Relaxed structures: Ba2Hf7O16

One point defect at a time was put into Ba2Hf7O16: O vacancy (site 1 of 4); O vacancy (site 3 of 4); Hf vacancy (6-fold site). The perfect cell has 25 atoms. Its lattice was held, and the atoms relaxed.

Ba2Hf7O16 (R-3), relaxed in PBEsol (VASP):
{"group": "R-3", "cell": {"a": 6.397, "c": 26.873}, "sites": [["Ba", "6c", 0, 0, 0.3339], ["Hf", "3a", 0, 0, 0], ["Hf", "18f", 0.0027, 0.6343, 0.8833], ["O", "6c", 0, 0, 0.2337], ["O", "6c", 0, 0, 0.4328], ["O", "18f", 0.005, 0.7379, 0.9547], ["O", "18f", 0.012, 0.726, 0.1372]]}

A neutral O vacancy (site 1 of 4) in Ba2Hf7O16 (R-3), 25-atom cell, relaxed in PBEsol (VASP):
{"group": "R3", "cell": {"a": 6.397, "c": 26.873}, "sites": [["Ba", "3a", 0, 0, 0.3346], ["Ba", "3a", 0, 0, 0.6656], ["Hf", "3a", 0, 0, 0.0007], ["Hf", "9b", 0.0027, 0.6346, 0.8832], ["Hf", "9b", 0.0462, 0.3427, 0.4503], ["O", "3a", 0, 0, 0.2334], ["O", "3a", 0, 0, 0.433], ["O", "3a", 0, 0, 0.5674], ["O", "9b", 0.0025, 0.7126, 0.1362], ["O", "9b", 0.0076, 0.7407, 0.9546], ["O", "9b", 0.0549, 0.3762, 0.5295], ["O", "9b", 0.0741, 0.3921, 0.7126]]}

A neutral O vacancy (site 3 of 4) in Ba2Hf7O16 (R-3), 25-atom cell, relaxed in PBEsol (VASP):
24
Lattice="-6.3974 0 0 3.1987 -5.5403 0 3.1987 1.8468 8.9575" pbc="T T T"
Hf -3.2 -5.537 -0.001
Ba -3.202 -1.832 0.013
O -2.343 -4.052 1.208
O 0.814 -1.48 1.225
O -1.69 0.032 1.2
O -0.037 -3.727 2.713
O -3.254 -1.768 2.698
Hf -2.032 -3.474 3.122
Hf 1.151 -2.044 3.131
Hf -2.299 0.03 3.146
O 2.354 -3.916 3.688
O -0.97 -1.549 3.69
O -1.759 -3.685 5.235
O 0.97 -2.157 5.274
O -2.359 0.261 5.277
Hf 2.35 -3.723 5.822
Hf -1.146 -1.672 5.819
Hf 2.017 -0.208 5.821
O 3.225 -1.878 6.275
O 0.001 -0.01 6.28
O 1.694 -3.716 7.739
O -0.817 -2.222 7.736
O 2.344 0.382 7.742
Ba 3.199 -1.851 8.949

A neutral Hf vacancy (6-fold site) in Ba2Hf7O16 (R-3), 25-atom cell, spin-polarized, relaxed in PBEsol (VASP):
{"group": "R-3", "cell": {"a": 6.397, "c": 26.873}, "sites": [["Ba", "6c", 0, 0, 0.3358], ["Hf", "18f", 0.0023, 0.6309, 0.8821], ["O", "6c", 0, 0, 0.2307], ["O", "6c", 0, 0, 0.4364], ["O", "18f", 0.0106, 0.7303, 0.1361], ["O", "18f", 0.0152, 0.707, 0.9533]]}
